Relaxed structures: Ga2Sc3N5

In Ga2Sc3N5, every Ga atom was replaced by B, Y or In. Each began in the structure of Ga2Sc3N5, and the atoms and the lattice relaxed within its symmetry.

Ga2Sc3N5 (R3m), relaxed in optPBE-vdW (VASP):
{"group": "R3m", "cell": {"a": 3.374, "c": 41.433}, "sites": [["Ga", "3a", 0, 0, 0.2013], ["Ga", "3a", 0, 0, 0.9998], ["N", "3a", 0, 0, 0.0475], ["N", "3a", 0, 0, 0.249], ["N", "3a", 0, 0, 0.4498], ["N", "3a", 0, 0, 0.6511], ["N", "3a", 0, 0, 0.8526], ["Sc", "3a", 0, 0, 0.3984], ["Sc", "3a", 0, 0, 0.5996], ["Sc", "3a", 0, 0, 0.8011]]}

B2Sc3N5 (R3m), unstable to distortion according to a learned potential, relaxed in PBEsol (our DFT code):
{"group": "R3m", "cell": {"a": 3.098, "c": 39.028}, "sites": [["B", "3a", 0, 0, 0.0007], ["B", "3a", 0, 0, 0.2055], ["N", "3a", 0, 0, 0.0389], ["N", "3a", 0, 0, 0.2437], ["N", "3a", 0, 0, 0.4484], ["N", "3a", 0, 0, 0.6537], ["N", "3a", 0, 0, 0.8585], ["Sc", "3a", 0, 0, 0.3955], ["Sc", "3a", 0, 0, 0.6001], ["Sc", "3a", 0, 0, 0.805]]}

B2Sc3N5 (R3m), unstable to distortion according to a learned potential, relaxed in optPBE-vdW (VASP):
{"group": "R3m", "cell": {"a": 3.158, "c": 39.219}, "sites": [["B", "3a", 0, 0, 0.7941], ["B", "3a", 0, 0, 0.999], ["N", "3a", 0, 0, 0.1416], ["N", "3a", 0, 0, 0.3465], ["N", "3a", 0, 0, 0.5517], ["N", "3a", 0, 0, 0.7561], ["N", "3a", 0, 0, 0.961], ["Sc", "3a", 0, 0, 0.1952], ["Sc", "3a", 0, 0, 0.4001], ["Sc", "3a", 0, 0, 0.6048]]}

Y2Sc3N5 (R3m), relaxed in PBEsol (our DFT code):
{"group": "R3m", "cell": {"a": 3.533, "c": 43.32}, "sites": [["N", "3a", 0, 0, 0.0536], ["N", "3a", 0, 0, 0.2516], ["N", "3a", 0, 0, 0.4502], ["N", "3a", 0, 0, 0.6482], ["N", "3a", 0, 0, 0.8462], ["Sc", "3a", 0, 0, 0.4021], ["Sc", "3a", 0, 0, 0.6002], ["Sc", "3a", 0, 0, 0.7983], ["Y", "3a", 0, 0, 0.0008], ["Y", "3a", 0, 0, 0.1988]]}

Y2Sc3N5 (R3m), relaxed in optPBE-vdW (VASP):
{"group": "R3m", "cell": {"a": 3.577, "c": 43.831}, "sites": [["N", "3a", 0, 0, 0.0535], ["N", "3a", 0, 0, 0.2515], ["N", "3a", 0, 0, 0.4502], ["N", "3a", 0, 0, 0.6482], ["N", "3a", 0, 0, 0.8463], ["Sc", "3a", 0, 0, 0.4021], ["Sc", "3a", 0, 0, 0.6002], ["Sc", "3a", 0, 0, 0.7984], ["Y", "3a", 0, 0, 0.0007], ["Y", "3a", 0, 0, 0.1988]]}

In2Sc3N5 (R3m), relaxed in r2SCAN (our DFT code):
{"group": "R3m", "cell": {"a": 3.49, "c": 42.328}, "sites": [["In", "3a", 0, 0, 0.0005], ["In", "3a", 0, 0, 0.2], ["N", "3a", 0, 0, 0.0519], ["N", "3a", 0, 0, 0.2514], ["N", "3a", 0, 0, 0.4499], ["N", "3a", 0, 0, 0.6489], ["N", "3a", 0, 0, 0.8484], ["Sc", "3a", 0, 0, 0.4002], ["Sc", "3a", 0, 0, 0.5996], ["Sc", "3a", 0, 0, 0.7991]]}

In2Sc3N5 (R3m), relaxed in PBEsol (our DFT code):
{"group": "R3m", "cell": {"a": 3.475, "c": 42.087}, "sites": [["In", "3a", 0, 0, 0.0006], ["In", "3a", 0, 0, 0.2], ["N", "3a", 0, 0, 0.0521], ["N", "3a", 0, 0, 0.2515], ["N", "3a", 0, 0, 0.45], ["N", "3a", 0, 0, 0.6488], ["N", "3a", 0, 0, 0.8482], ["Sc", "3a", 0, 0, 0.4003], ["Sc", "3a", 0, 0, 0.5995], ["Sc", "3a", 0, 0, 0.7989]]}

In2Sc3N5 (R3m), relaxed in optPBE-vdW (VASP):
{"group": "R3m", "cell": {"a": 3.521, "c": 42.701}, "sites": [["In", "3a", 0, 0, 0.8], ["In", "3a", 0, 0, 0.9993], ["N", "3a", 0, 0, 0.152], ["N", "3a", 0, 0, 0.3513], ["N", "3a", 0, 0, 0.5501], ["N", "3a", 0, 0, 0.7484], ["N", "3a", 0, 0, 0.9477], ["Sc", "3a", 0, 0, 0.2011], ["Sc", "3a", 0, 0, 0.4005], ["Sc", "3a", 0, 0, 0.5996]]}

In2Sc3N5 (R3m), held on the lattice of Ga2Sc3N5, relaxed in r2SCAN (our DFT code):
{"group": "R3m", "cell": {"a": 3.34, "c": 41.077}, "sites": [["In", "3a", 0, 0, 0.0008], ["In", "3a", 0, 0, 0.2003], ["N", "3a", 0, 0, 0.0517], ["N", "3a", 0, 0, 0.2512], ["N", "3a", 0, 0, 0.4498], ["N", "3a", 0, 0, 0.6487], ["N", "3a", 0, 0, 0.8482], ["Sc", "3a", 0, 0, 0.4004], ["Sc", "3a", 0, 0, 0.5997], ["Sc", "3a", 0, 0, 0.7992]]}

In2Sc3N5 (R3m), held on the lattice of Ga2Sc3N5, relaxed in PBEsol (our DFT code):
{"group": "R3m", "cell": {"a": 3.326, "c": 40.932}, "sites": [["In", "3a", 0, 0, 0.0009], ["In", "3a", 0, 0, 0.2003], ["N", "3a", 0, 0, 0.0518], ["N", "3a", 0, 0, 0.2512], ["N", "3a", 0, 0, 0.4498], ["N", "3a", 0, 0, 0.6486], ["N", "3a", 0, 0, 0.848], ["Sc", "3a", 0, 0, 0.4005], ["Sc", "3a", 0, 0, 0.5996], ["Sc", "3a", 0, 0, 0.7991]]}

In2Sc3N5 (R3m), held on the lattice of Ga2Sc3N5, relaxed in optPBE-vdW (VASP):
{"group": "R3m", "cell": {"a": 3.374, "c": 41.433}, "sites": [["In", "3a", 0, 0, 0.0009], ["In", "3a", 0, 0, 0.2002], ["N", "3a", 0, 0, 0.052], ["N", "3a", 0, 0, 0.2513], ["N", "3a", 0, 0, 0.4499], ["N", "3a", 0, 0, 0.6486], ["N", "3a", 0, 0, 0.848], ["Sc", "3a", 0, 0, 0.4005], ["Sc", "3a", 0, 0, 0.5996], ["Sc", "3a", 0, 0, 0.799]]}
